Relaxed structures: In4AlN5

One point defect at a time was put into In4AlN5: N vacancy (site 4 of 5); N vacancy (site 5 of 5). The perfect cell has 30 atoms. Its lattice was held, and the atoms relaxed.

A neutral N vacancy (site 4 of 5) in In4AlN5 (Cm), 30-atom cell, relaxed in r2SCAN:
29
Lattice="5.71 -5.1434 -0.0005 5.71 5.1434 -0.0005 -4.1534 0 7.3591" pbc="T T T"
N 6.178 -3.442 1.133
N 6.178 3.442 1.133
N 6.118 0 1.174
In 2.6 -1.621 1.377
In 8.275 0 1.374
In 2.6 1.621 1.377
N 3.092 -3.384 2.519
N 3.092 3.384 2.519
In 5.188 -3.429 3.04
In 5.188 3.429 3.04
In 5.099 0 3.068
N 5.658 -1.71 4.266
N 0.01 0 4.252
N 5.658 1.71 4.266
In 2.123 -3.431 4.446
In 2.187 0 4.429
In 2.123 3.431 4.446
N -2.883 0 5.549
N 2.809 -1.715 5.57
N 2.809 1.715 5.57
Al 4.676 -1.712 5.888
Al -1.012 0 5.867
Al 4.676 1.712 5.888
N -0.603 -1.709 6.758
N 5.085 0 6.767
N -0.603 1.709 6.758
In 1.512 -1.716 7.315
In 7.213 0 7.287
In 1.512 1.716 7.315

A neutral N vacancy (site 4 of 5) in In4AlN5 (Cm), 30-atom cell, relaxed in PBEsol:
29
Lattice="5.7004 -5.1389 -0.003 5.7004 5.1389 -0.003 -4.1497 0 7.3407" pbc="T T T"
N 6.171 -3.439 1.126
N 6.171 3.439 1.126
N 6.109 0 1.165
In 2.596 -1.62 1.379
In 8.261 0 1.368
In 2.596 1.62 1.379
N 3.087 -3.384 2.512
N 3.087 3.384 2.512
In 5.179 -3.426 3.027
In 5.179 3.426 3.027
In 5.088 0 3.053
N 5.647 -1.709 4.246
N 0.01 0 4.236
N 5.647 1.709 4.246
In 2.115 -3.43 4.432
In 2.179 0 4.41
In 2.115 3.43 4.432
N 2.796 -1.713 5.548
N -2.887 0 5.535
N 2.796 1.713 5.548
Al 4.666 -1.711 5.873
Al -1.012 0 5.856
Al 4.666 1.711 5.873
N -0.604 -1.707 6.747
N 5.074 0 6.749
N -0.604 1.707 6.747
In 1.507 -1.714 7.293
In 7.198 0 7.266
In 1.507 1.714 7.293

A neutral N vacancy (site 5 of 5) in In4AlN5 (Cm), 30-atom cell, relaxed in r2SCAN (doubtful: the result may have an error that comes from the set-up or the analysis):
29
Lattice="5.71 -5.1434 -0.0005 5.71 5.1434 -0.0005 -4.1534 0 7.3591" pbc="T T T"
N 6.174 -3.436 1.127
N 6.174 0.007 1.127
N 6.161 3.429 1.128
In 2.585 -1.714 1.349
In 8.311 0.026 1.393
In 2.601 1.688 1.393
N 3.153 -3.401 2.549
N 3.153 -0.028 2.549
N 3.126 3.429 2.52
In 5.204 3.429 3.042
In 5.248 -3.324 3.076
In 5.248 -0.105 3.076
N -0.034 0.038 4.249
N 5.676 1.677 4.248
In 2.132 -3.439 4.442
In 2.132 0.011 4.442
In 2.07 3.429 4.397
N -2.92 -0.021 5.548
N 2.79 1.736 5.548
N 2.781 -1.714 5.562
Al -1.047 -0.008 5.847
Al 4.663 1.723 5.846
Al 4.539 -1.714 6.092
N -0.618 -1.714 6.726
N 5.087 -0.011 6.732
N -0.623 1.725 6.733
In 1.478 -1.714 7.32
In 7.219 -0.005 7.303
In 1.509 1.719 7.303

A neutral N vacancy (site 5 of 5) in In4AlN5 (Cm), 30-atom cell, relaxed in PBEsol (doubtful: the result may have an error that comes from the set-up or the analysis):
29
Lattice="5.7004 -5.1389 -0.003 5.7004 5.1389 -0.003 -4.1497 0 7.3407" pbc="T T T"
N 6.167 -3.432 1.124
N 6.167 0.006 1.124
N 6.15 3.426 1.124
In 2.58 -1.713 1.346
In 8.299 0.024 1.384
In 2.599 1.689 1.388
N 3.149 -3.398 2.541
N 3.149 -0.028 2.541
N 3.116 3.426 2.516
In 5.191 3.426 3.032
In 5.238 -3.322 3.065
In 5.238 -0.104 3.065
N -0.035 0.037 4.232
N 5.666 1.676 4.229
In 2.125 -3.437 4.428
In 2.125 0.011 4.428
In 2.05 3.426 4.385
N 2.77 -1.713 5.541
N -2.926 -0.023 5.533
N 2.775 1.736 5.53
Al -1.047 -0.01 5.835
Al 4.653 1.723 5.832
Al 4.539 -1.713 6.06
N -0.617 -1.713 6.713
N 5.079 -0.007 6.713
N -0.622 1.72 6.716
In 1.477 -1.713 7.299
In 7.203 -0.004 7.282
In 1.503 1.717 7.285
